Relaxed structures: InAlO3

In InAlO3, every In atom was replaced by Sc, Ga or Lu. Each began in the structure of InAlO3, and the atoms and the lattice relaxed within its symmetry.

InAlO3 (R32), relaxed in LDA (VASP):
{"group": "R32", "cell": {"a": 5.152, "c": 13.484}, "sites": [["Al", "6c", 0, 0, 0.3968], ["In", "6c", 0, 0, 0.1077], ["O", "9d", 0, 0.6627, 0], ["O", "9e", 0, 0.2697, 0.5]]}

ScAlO3 (R32), relaxed in LDA (VASP):
{"group": "R32", "cell": {"a": 5.028, "c": 13.449}, "sites": [["Al", "6c", 0, 0, 0.3971], ["O", "9d", 0, 0.6725, 0], ["O", "9e", 0, 0.2804, 0.5], ["Sc", "6c", 0, 0, 0.1061]]}

GaAlO3 (R32), relaxed in LDA (VASP):
{"group": "R32", "cell": {"a": 4.854, "c": 13.116}, "sites": [["Al", "6c", 0, 0, 0.3969], ["Ga", "6c", 0, 0, 0.1046], ["O", "9d", 0, 0.6843, 0], ["O", "9e", 0, 0.2937, 0.5]]}

LuAlO3 (R32), relaxed in LDA (VASP):
{"group": "R32", "cell": {"a": 5.215, "c": 13.644}, "sites": [["Al", "6c", 0, 0, 0.3977], ["Lu", "6c", 0, 0, 0.1088], ["O", "9d", 0, 0.6618, 0], ["O", "9e", 0, 0.2678, 0.5]]}

GaAlO3 (R32), held on the lattice of InAlO3, relaxed in LDA (VASP):
{"group": "R32", "cell": {"a": 5.152, "c": 13.484}, "sites": [["Al", "6c", 0, 0, 0.3962], ["Ga", "6c", 0, 0, 0.1053], ["O", "9d", 0, 0.6867, 0], ["O", "9e", 0, 0.2919, 0.5]]}

GaAlO3 (R32), held on the lattice of InAlO3, relaxed in r2SCAN (VASP):
{"group": "R32", "cell": {"a": 5.186, "c": 13.604}, "sites": [["Al", "6c", 0, 0, 0.3964], ["Ga", "6c", 0, 0, 0.1053], ["O", "9d", 0, 0.6849, 0], ["O", "9e", 0, 0.2918, 0.5]]}
